TiTaCu (P4/nmm)

This crystal was built from TiWCu (P4/nmm) by replacing W by Ta.

How was it computed?
The geometry is from r2SCAN (our DFT code, 500 eV cutoff) under symmetry constraints. Values from PBEsol (our DFT code) follow a separate relaxation.

Computing times, on virtual CPUs of a shared AMD EPYC server
Method | k-points | One run
r2SCAN (our DFT code) | 11×11×4 | 46 s on 1 CPU
PBEsol (our DFT code) | 11×11×4 | 24 s on 1 CPU
SCAN (VASP) | 11×11×4 | not given
HSE06 (our DFT code) | 9×9×3 | 59 s on 2 CPUs
HISS+SOC (our DFT code) | 9×9×3 | 3 min on 12 CPUs
PBEsol+DMFT (w2dynamics) | 14×14×6 | not given
One run is the wall time to compute the 6-atom cell from scratch, at fixed geometry with those k-points, plus any analysis of its bands, orbitals and charges, which differs between methods. DMFT's k-points and times are for primitive cells, which can have fewer atoms, and one run covers its bands and all the iterations of its loop.

The plasma energy is the unscreened one, from the bands' slopes on the Fermi surface, which was sampled on a fine grid of its own, and not on the k-mesh. It is not the plasmon's energy, which is shifted by transitions between bands. Among metals that have been measured, Drude fits to optical data mostly come within 10% of such values for simple and noble metals. They are up to about 40% lower for transition metals and their compounds, and lower still for strongly correlated ones. The mean over directions is a root mean square, and can be far from the value in any one direction: here the values in the basal plane and along c differ by a factor of up to 1.8. Spin-orbit coupling can matter with Ta: in tests on metals with 5d elements, it lowered the plasma energy by 5% typically and 17% at most. The resistivity is only the part that phonons cause in a perfect, ordered crystal, by the Boltzmann equation with harmonic phonons and no thermal expansion. In tests, half of 74 compounds measured 1.1 to 2 times r2SCAN's value, or 1.2 to 2.1 times PBEsol's, in part from their defects. A quarter measured more, carbides often several times as much, and a few about a third less than was computed. Spin-orbit coupling is left out, and can matter with Ta: in tests with Ta, W, Re, Ir and Pt, leaving it out put the resistivity 4 to 36% low. The mean over directions is the inverse of the mean conductivity, and is near a polycrystal's value.

Where are the atoms?
The crystal is tetragonal (P4/nmm). Its primitive cell in POSCAR format:
TiTaCu
1.0
3.203 0 0
0 3.203 0
0 0 9.0476
Ti Cu Ta
2 2 2
Direct
0.5 0 0.2243
0 0.5 0.7757
0.5 0 0.93
0 0.5 0.07
0.5 0 0.5914
0 0.5 0.4086

What is known of its stability?
At 0 K, r2SCAN finds no imaginary vibration in a supercell of 192 atoms.

What does the calculation predict?
Property | Method and value
Formation energy (eV/atom) | r2SCAN gives −0.065, PBEsol gives −0.075
Volume per atom (Å³) | r2SCAN gives 15.47, PBEsol gives 15.14
Resistivity from phonons at 300 K (mean over directions), in μΩ cm | r2SCAN gives 26.8, PBEsol gives 23.1
Drude plasma energy (mean over directions), in eV | r2SCAN gives 5.22, PBEsol gives 5.25

It has no band gap in r2SCAN, and the states at the Fermi level are mainly Ti d and Ta d. It has none in HSE06 or HISS+SOC either. Local-orbital vdW-DF2 in the program SIESTA disagrees on the volume per atom, giving 16.64 Å³. Dynamical mean-field theory (PBEsol+DMFT in w2dynamics; U = 3.7 eV and J = 0.57 eV on Ti d) describes the paramagnet at 600 K. Such results depend on U and J. The paramagnet is a Fermi liquid. It has a mass enhancement of 1.1 and no large unscreened d moment.